Computed properties of As2FeGaO6 (R3m)

As2FeGaO6 was modelled from Sb2FeGaO6 (R3; itself made from BiFeO3 by substitution) by replacing Sb by As.

How was it computed?
We optimised the atoms and lattice with plane-wave PBE in our DFT code, keeping the symmetry. We then ran the hybrid HSE03 (VASP) on the result. For comparison we relaxed it with the machine-learned potential MACE-MPA-0.

Computing times, on virtual CPUs of a shared Intel Xeon (Granite Rapids) server
Method | k-points | One run
PBE (our DFT code) | 6×6×6 | 2.1 min on 1 CPU
HSE03 (VASP) | 3×3×3 | not given
MACE-MPA-0 | n/a | under 1 s on 1 CPU
One run is the wall time to compute the 10-atom cell from scratch, at fixed geometry with those k-points, plus any analysis of its bands, orbitals and charges, which differs between methods.

A machine-learned potential finds that this structure, once disturbed, distorts and gains at least 10 meV per atom. The HSE03 k-mesh misses a band edge, which was reached by a step of 0.09 eV along the PBE bands. Bulk As2FeGaO6 (As2FeGaO6) was computed with parallel spins. At its relaxed geometry under PBE, the lower of two antiparallel starts ends about 55 meV per magnetic atom lower, so the moment, gap and stability given are not the ground state's.

Where are the atoms?
The crystal is trigonal, R3m (No. 160, hexagonal axes), with a = 5.559 Å, c = 15.022 Å. Its sites are O 9b (0.3630, 0.1815, 0.2256), 9b (0.0265, 0.5132, 0.0597); Fe 3a (0, 0, 0.2788); Ga 3a (0, 0, 0.7797); As 3a (0, 0, 0.4657), 3a (0, 0, 0.9660).

What does the calculation predict?
Property | Method and value
Band gap (eV) | PBE gives 0.64, HSE03 gives 2.62
Formation energy (eV/atom) | PBE gives −1.274
Spin moment per atom (μB) | PBE gives 0.50, HSE03 gives 0.50
Volume per atom (Å³) | PBE gives 13.40, MACE-MPA-0 gives 13.62
Harmonic-mean electron mass (m_e) | PBE gives 2.208

In PBE the valence edge is mainly O p and Fe d; the conduction edge is mainly Fe d.

What is known of its stability?
At 0 K, MACE-MPA-0 finds almost no stiffness against one strain.